Crystal record: V3Mn9O16 (C2)

The starting structure is that of Co9Cu3O16 (C222), with Cu replaced by V, and Co replaced by Mn.

Method
VASP relaxed the atoms and the lattice in PBE+U, with PBE PAW potentials (O, V_pv, Mn_pv), a 520 eV cutoff, Gaussian smearing of 0.05 eV, U = 3.25 eV on V d, U = 3.9 eV on Mn d and 4×4×3 k-points along the computed cell's own vectors. r2SCAN was run once at that geometry, with no U, from the same starting spins. The spins are collinear and spin–orbit coupling is left out, so no moment has an orbital part. An atom's moment is the part within a sphere round it, so the atoms' moments needn't add up to the cell's. In a test, such moments on V to Ni lay typically 0.2 to 0.4 μB from measured ordered moments. In a test, a search of spin orders like the one below ended with antiparallel spins for three in four known antiferromagnets, and with parallel ones for seven in eight ferromagnets.

Computing times, on virtual CPUs of a shared Intel Xeon server
Method | k-points | Work | Runs | Total CPU time
PBE+U (VASP) | 4×4×3 | 1 cell of 28 atoms, relaxed | 14 | 12 h
r2SCAN (VASP) | 4×4×3 | 1 cell of 28 atoms, fixed geometry | 1 | 2.1 h
A total includes any relaxation, mostly from another method's geometry, and further runs for band edges, spin states, other properties or references, whose cells and meshes can differ.

In a metal, r2SCAN tends to overstate moments. The PBE+U formation energy is against the pure elements, each relaxed by the same method but with no U on V or Mn. It includes the fitted corrections of Wang et al. (2021) that the Materials Project uses: −0.687 eV for each O, −1.700 eV for each V and −1.668 eV for each Mn. In a test on known compounds, such values lay typically 0.05 eV per atom from measured enthalpies, and over 0.18 in one case of ten. It doesn't show whether the crystal is stable against other compounds.

Structure
The crystal is monoclinic, C2 (No. 5), with a = 8.695 Å, b = 8.622 Å, c = 8.918 Å, β = 90.1°. These and the sites are of the conventional cell, and the computed one has 28 atoms.

Element | Site | Position | Spin moment in PBE+U (μB) | Spin moment in r2SCAN (μB)
O | 4c | 0.3822, 0.6169, 0.1157 | 0.00 | 0.00
O | 4c | 0.1182, 0.8835, 0.1143 | 0.00 | 0.00
O | 4c | 0.3713, 0.1314, 0.1203 | 0.02 | 0.02
O | 4c | 0.1296, 0.3686, 0.1227 | 0.02 | 0.02
O | 4c | 0.1312, 0.6365, 0.3588 | −0.06 | −0.04
O | 4c | 0.1400, 0.3696, 0.6402 | −0.02 | 0.04
O | 4c | 0.3775, 0.3712, 0.3725 | 0.02 | 0.04
O | 4c | 0.1273, 0.1259, 0.3724 | 0.00 | 0.01
V | 4c | 0.2515, 0.2483, 0.2497 | −1.04 | −0.98
V | 2a | 0, 0.0005, 0 | 0.01 | 0.03
Mn | 4c | 0.1243, 0.6224, 0.1264 | −4.54 | −4.40
Mn | 4c | 0.1233, 0.3763, 0.8737 | 4.56 | 4.43
Mn | 4c | 0.1272, 0.1268, 0.6226 | −4.53 | −4.37
Mn | 4c | 0.3735, 0.3717, 0.6251 | 4.38 | 4.28
Mn | 2b | 0, 0.5014, 1/2 | 4.51 | 4.39

Results
Property | Method and value
Net spin moment of the 28-atom cell | PBE+U gives 2.19 μB, r2SCAN gives 2.69 μB
Formation energy | PBE+U gives −2.140 eV/atom
Volume | PBE+U gives 11.94 Å³ per atom

In PBE+U the state given has antiparallel spins that don't cancel, and no gap or one of under 0.1 eV. Its spins started with sizes of 3 μB on V and 5 μB on Mn. The crystal was first relaxed from a start with parallel spins, and two other patterns of signs were then tried at that geometry. The lower lay 3 meV per atom of Mn or V below the first state, so it was relaxed in its turn and is the one given. The first had parallel spins, with a net moment of 46.00 μB for this cell. So small a difference leaves the true order open. The relaxation kept the symmetry of the atoms and their starting spins. Any distortions of under 0.02 Å were then averaged out. The crystal started in the space group C222 and ended in C2. That change may belong to this one state at 0 K, and need not be seen in a sample.